Relaxed structures: PdNiSi

In PdNiSi, one Si atom in 9 (next to 6 Ni and 3 Pd) was replaced by Zn, Ge or Sb. All runs used one cell of 27 atoms, in which the atoms and the lattice relaxed.

PdNiSi (P31m), relaxed in r2SCAN (VASP):
{"group": "P31m", "cell": {"a": 6.074, "c": 3.511}, "sites": [["Ni", "3c", 0, 0.2523, 0.0001], ["Pd", "3c", 0, 0.5989, 0.5], ["Si", "1a", 0, 0, 0.5], ["Si", "2b", "1/3", "2/3", 0.9998]]}

PdNiSi (P31m), relaxed in PBEsol (VASP):
{"group": "P31m", "cell": {"a": 6.064, "c": 3.478}, "sites": [["Ni", "3c", 0, 0.2527, 0], ["Pd", "3c", 0, 0.5987, 0.5001], ["Si", "1a", 0, 0, 0.5], ["Si", "2b", "1/3", "2/3", 0.9999]]}

Zn substituting for Si (next to 6 Ni and 3 Pd) in PdNiSi (P31m), 1 in 9, relaxed in r2SCAN (VASP):
{"group": "R3m", "cell": {"a": 10.479, "c": 10.704}, "sites": [["Ni", "9b", 0.1675, 0.0837, 0.6683], ["Ni", "9b", 0.1704, 0.0852, 0.3381], ["Ni", "9b", 0.1722, 0.0861, 0.9928], ["Pd", "9b", 0.0595, 0.5298, 0.8356], ["Pd", "9b", 0.0619, 0.5309, 0.4989], ["Pd", "9b", 0.0663, 0.5332, 0.1661], ["Si", "3a", 0, 0, 0.5006], ["Si", "3a", 0, 0, 0.8338], ["Si", "18c", 0.0011, 0.3338, 0.0002], ["Zn", "3a", 0, 0, 0.1646]]}

Zn substituting for Si (next to 6 Ni and 3 Pd) in PdNiSi (P31m), 1 in 9, relaxed in PBEsol (VASP):
{"group": "R3m", "cell": {"a": 10.471, "c": 10.584}, "sites": [["Ni", "9b", 0.1675, 0.0837, 0.6683], ["Ni", "9b", 0.1706, 0.0853, 0.3377], ["Ni", "9b", 0.1725, 0.0862, 0.9933], ["Pd", "9b", 0.0595, 0.5298, 0.8355], ["Pd", "9b", 0.0621, 0.5311, 0.4991], ["Pd", "9b", 0.0661, 0.5331, 0.1659], ["Si", "3a", 0, 0, 0.5003], ["Si", "3a", 0, 0, 0.8341], ["Si", "18c", 0.0009, 0.3337, 0.0003], ["Zn", "3a", 0, 0, 0.1645]]}

Ge substituting for Si (next to 6 Ni and 3 Pd) in PdNiSi (P31m), 1 in 9, relaxed in r2SCAN (VASP):
{"group": "R3m", "cell": {"a": 10.542, "c": 10.578}, "sites": [["Ge", "3a", 0, 0, 0.1664], ["Ni", "9b", 0.1677, 0.0838, 0.6673], ["Ni", "9b", 0.1704, 0.0852, 0.3359], ["Ni", "9b", 0.1707, 0.0853, 0.9967], ["Pd", "9b", 0.0614, 0.5307, 0.8341], ["Pd", "9b", 0.0652, 0.5326, 0.4996], ["Pd", "9b", 0.0662, 0.5331, 0.1665], ["Si", "3a", 0, 0, 0.5006], ["Si", "3a", 0, 0, 0.833], ["Si", "18c", 0.0004, 0.3337, 0.3333]]}

Ge substituting for Si (next to 6 Ni and 3 Pd) in PdNiSi (P31m), 1 in 9, relaxed in PBEsol (VASP):
{"group": "R3m", "cell": {"a": 10.525, "c": 10.481}, "sites": [["Ge", "3a", 0, 0, 0.1663], ["Ni", "9b", 0.1679, 0.084, 0.6673], ["Ni", "9b", 0.1705, 0.0852, 0.3358], ["Ni", "9b", 0.1709, 0.0854, 0.9968], ["Pd", "9b", 0.0615, 0.5308, 0.834], ["Pd", "9b", 0.0649, 0.5325, 0.4997], ["Pd", "9b", 0.0661, 0.533, 0.1665], ["Si", "3a", 0, 0, 0.5006], ["Si", "3a", 0, 0, 0.833], ["Si", "18c", 0.0004, 0.3336, 0.3333]]}

Sb substituting for Si (next to 6 Ni and 3 Pd) in PdNiSi (P31m), 1 in 9, relaxed in r2SCAN (VASP):
{"group": "R3m", "cell": {"a": 10.611, "c": 10.695}, "sites": [["Ni", "9b", 0.1666, 0.0833, 0.6686], ["Ni", "9b", 0.1742, 0.0871, 0.3409], ["Ni", "9b", 0.175, 0.0875, 0.9894], ["Pd", "9b", 0.054, 0.527, 0.8363], ["Pd", "9b", 0.0637, 0.5318, 0.4984], ["Pd", "9b", 0.0672, 0.5336, 0.1663], ["Sb", "3a", 0, 0, 0.1649], ["Si", "3a", 0, 0, 0.5025], ["Si", "3a", 0, 0, 0.8312], ["Si", "18c", 0.002, 0.3352, 0.3336]]}

Sb substituting for Si (next to 6 Ni and 3 Pd) in PdNiSi (P31m), 1 in 9, relaxed in PBEsol (VASP):
{"group": "R3m", "cell": {"a": 10.582, "c": 10.611}, "sites": [["Ni", "9b", 0.1669, 0.0835, 0.6687], ["Ni", "9b", 0.1739, 0.087, 0.3409], ["Ni", "9b", 0.175, 0.0875, 0.9893], ["Pd", "9b", 0.0543, 0.5272, 0.8359], ["Pd", "9b", 0.0631, 0.5315, 0.4986], ["Pd", "9b", 0.067, 0.5335, 0.1664], ["Sb", "3a", 0, 0, 0.1647], ["Si", "3a", 0, 0, 0.5026], ["Si", "3a", 0, 0, 0.8312], ["Si", "18c", 0.0019, 0.335, 0.3337]]}
